Relaxed structures: Mg2CdZnS4

The Zn and Cd atoms of Mg2CdZnS4 were arranged in different patterns on the sites that they share. All patterns used one cell of 24 atoms with 6 of these sites, and the atoms and the lattice relaxed.

Mg2CdZnS4 (Cm), R3m order, relaxed in HSE06 (VASP):
{"group": "Cm", "cell": {"a": 6.924, "b": 3.998, "c": 13.293, "beta": 100.0}, "sites": [["Cd", "2a", 0.2509, 0.5, 0.2527], ["Mg", "2a", 0.0027, 0.5, 0.508], ["Mg", "2a", 0.4967, 0.5, 0.9904], ["S", "2a", 0.059, 0, 0.177], ["S", "2a", 0.0651, 0.5, 0.6952], ["S", "2a", 0.3098, 0, 0.9297], ["S", "2a", 0.3156, 0.5, 0.4467], ["Zn", "2a", 0.2502, 0, 0.7504]]}

Mg2CdZnS4 (started in Cm), R3m order, relaxed in PBEsol (GPAW) (doubtful: it relaxed to a cell whose proportions differ from the given one's by over 8%):
{"group": "R3m", "cell": {"a": 3.969, "c": 39.026}, "sites": [["Cd", "3a", 0, 0, 0.249], ["Mg", "3a", 0, 0, 0.0031], ["Mg", "3a", 0, 0, 0.4973], ["S", "3a", 0, 0, 0.1848], ["S", "3a", 0, 0, 0.4345], ["S", "3a", 0, 0, 0.6905], ["S", "3a", 0, 0, 0.9406], ["Zn", "3a", 0, 0, 0.75]]}

Mg2CdZnS4 (Cm), R3m order, relaxed in r2SCAN (VASP):
{"group": "Cm", "cell": {"a": 6.905, "b": 3.986, "c": 13.277, "beta": 99.98}, "sites": [["Cd", "2a", 0.2511, 0.5, 0.2531], ["Mg", "2a", 0.003, 0.5, 0.5086], ["Mg", "2a", 0.4966, 0.5, 0.9898], ["S", "2a", 0.0588, 0, 0.1763], ["S", "2a", 0.0651, 0.5, 0.6958], ["S", "2a", 0.3096, 0, 0.9289], ["S", "2a", 0.3158, 0.5, 0.4471], ["Zn", "2a", 0.2499, 0, 0.7505]]}

Mg2CdZnS4 (P1), relaxed in PBEsol (GPAW) (doubtful: it relaxed to a cell whose proportions differ from the given one's by over 8%):
24
Lattice="-5.9624 3.4446 -0.0012 5.9605 3.4413 0.0031 -1.9915 -1.1506 -12.94" pbc="T T T"
S -0.019 0.013 -12.222
S 1.997 3.455 -12.22
S -1.992 3.425 -12.049
Cd -0.012 0.012 -9.716
Zn -1.991 3.438 -9.709
Cd 1.973 3.444 -9.715
S -2.004 1.275 -8.86
S -3.864 4.525 -8.872
S -0.122 4.538 -8.868
Mg -2.007 1.154 -6.416
Mg -3.934 4.565 -6.425
Mg -0.018 4.599 -6.419
S 0.019 2.28 -5.721
S -3.988 2.287 -5.571
S 3.974 2.307 -5.568
Zn -3.975 2.29 -3.241
Cd 0.004 2.275 -3.214
Zn 3.97 2.292 -3.238
S -5.963 3.288 -2.469
S -2.098 3.508 -2.485
S 2.098 3.508 -2.475
Mg -1.982 3.476 -0.032
Mg 1.981 3.475 -0.027
Mg -0.002 6.838 -0.017

Mg2CdZnS4 (P1), relaxed in r2SCAN (VASP):
24
Lattice="-5.9903 3.4605 -0.0006 5.9887 3.4577 0.0021 -1.9992 -1.1555 -12.9963" pbc="T T T"
S -0.018 0.015 -12.295
S 2.011 3.473 -12.294
S -1.999 3.441 -12.114
Cd -0.012 0.014 -9.761
Zn -2.001 3.455 -9.754
Cd 1.983 3.461 -9.76
S -2.015 1.289 -8.881
S -3.874 4.543 -8.892
S -0.129 4.557 -8.89
Mg -2.014 1.162 -6.44
Mg -3.951 4.586 -6.446
Mg -0.019 4.619 -6.442
S 0.021 2.291 -5.76
S -4.006 2.297 -5.606
S 3.994 2.319 -5.604
Zn -3.994 2.3 -3.26
Zn -2.001 5.762 -3.259
Cd 0.005 2.284 -3.227
S -5.99 3.292 -2.467
S -2.115 3.529 -2.485
S 2.116 3.53 -2.475
Mg -1.994 3.493 -0.033
Mg 1.994 3.492 -0.028
Mg -0.001 6.869 -0.017

Mg2CdZnS4 (Cm), Cm order, relaxed in HSE06 (VASP):
{"group": "Cm", "cell": {"a": 6.937, "b": 12.0, "c": 13.23, "beta": 99.97}, "sites": [["Cd", "2a", 0.0825, 0, 0.251], ["Cd", "4b", 0.0822, 0.1655, 0.7489], ["Mg", "2a", 0.3255, 0.5, 0.4974], ["Mg", "2a", 0.3419, 0, 0.0048], ["Mg", "4b", 0.3317, "1/3", 0.0034], ["Mg", "4b", 0.3371, 0.1665, 0.4983], ["S", "2a", 0.0208, 0.5, 0.5673], ["S", "2a", 0.0215, 0, 0.0567], ["S", "2a", 0.2481, 0.5, 0.3093], ["S", "2a", 0.2919, 0, 0.817], ["S", "4b", 0.0199, 0.165, 0.5543], ["S", "4b", 0.0223, 0.3318, 0.0682], ["S", "4b", 0.2612, 0.3417, 0.8155], ["S", "4b", 0.2801, 0.1757, 0.3102], ["Zn", "2a", 0.083, 0.5, 0.7498], ["Zn", "4b", 0.0827, 0.3325, 0.2495]]}
